Monoclinic Ti2WVO8 from first principles

This crystal was derived from Ti3VO8 (Cm; itself made from TiO2 by substitution) by replacing 33.3% of the Ti by W in an ordered pattern.

Method
PBEsol: plane-wave DFT (our DFT code), gave the structure
PBE+U: plane-wave DFT (VASP; U = 4.2 eV on Ti d, U = 4 eV on V d), at the PBEsol geometry
PET-OMat-S: machine-learned potential, relaxed for itself

Computing times, on virtual CPUs of a shared Intel Xeon (Granite Rapids) server
Method | k-points | One run
PBEsol (our DFT code) | 9×9×5 | 2 min on 8 CPUs
PBE+U (VASP) | 9×9×5 | not given
r2SCAN (our DFT code) | 9×9×5 | 2.8 min on 6 CPUs
HSE06 (our DFT code) | 5×5×3 | 5.4 min on 8 CPUs
PET-OMat-S | n/a | under 1 s on 1 CPU
One run is the wall time to compute the 12-atom cell from scratch, at fixed geometry with those k-points, plus any analysis of its bands, orbitals and charges, which differs between methods.

The density of states is a broadened average over interpolated bands, and can be 20% or more from the value at the Fermi level itself. Bulk Ti2WVO8 was computed with parallel spins. At its relaxed geometry under PBEsol, one antiparallel start ends about 70 meV per magnetic atom higher, and no other order was tried.

Structure
The crystal is monoclinic (Cm). Its primitive cell in extended XYZ format, in Å:
12
Lattice="-1.9073 -6.0835 0.0018 1.9073 -6.0835 0.0018 0 1.9189 6.2326" pbc="T T T"
O 0 -10.216 3.951
O 0 -3.849 1.959
O 0 -10.462 0.035
O 0 -0.068 2.226
O 0 -1.981 4.021
O 0 -1.702 0.008
O 0 -8.243 1.981
O 0 -6.394 4.338
W 0 -1.892 1.809
Ti 0 -8.38 4.567
Ti 0 0.143 4.363
V 0 -10.364 1.927

Stability
At 0 K, PET-OMat-S finds no imaginary vibration at the zone centre.

Properties
Formation energy (eV/atom): PBEsol gives −2.623
Spin moment per atom (μB): PBEsol gives 0.19, PBE+U gives 0.18
Volume per atom (Å³): PBEsol gives 12.05, PET-OMat-S gives 12.89
Bulk modulus (GPa): PET-OMat-S gives 159
Density of states within 0.4 eV of E_F (states/eV per atom): PBEsol gives 0.40, PBE+U gives 0.20

It has no band gap in PBEsol, and the states at the Fermi level are mainly V d, Ti d and W d.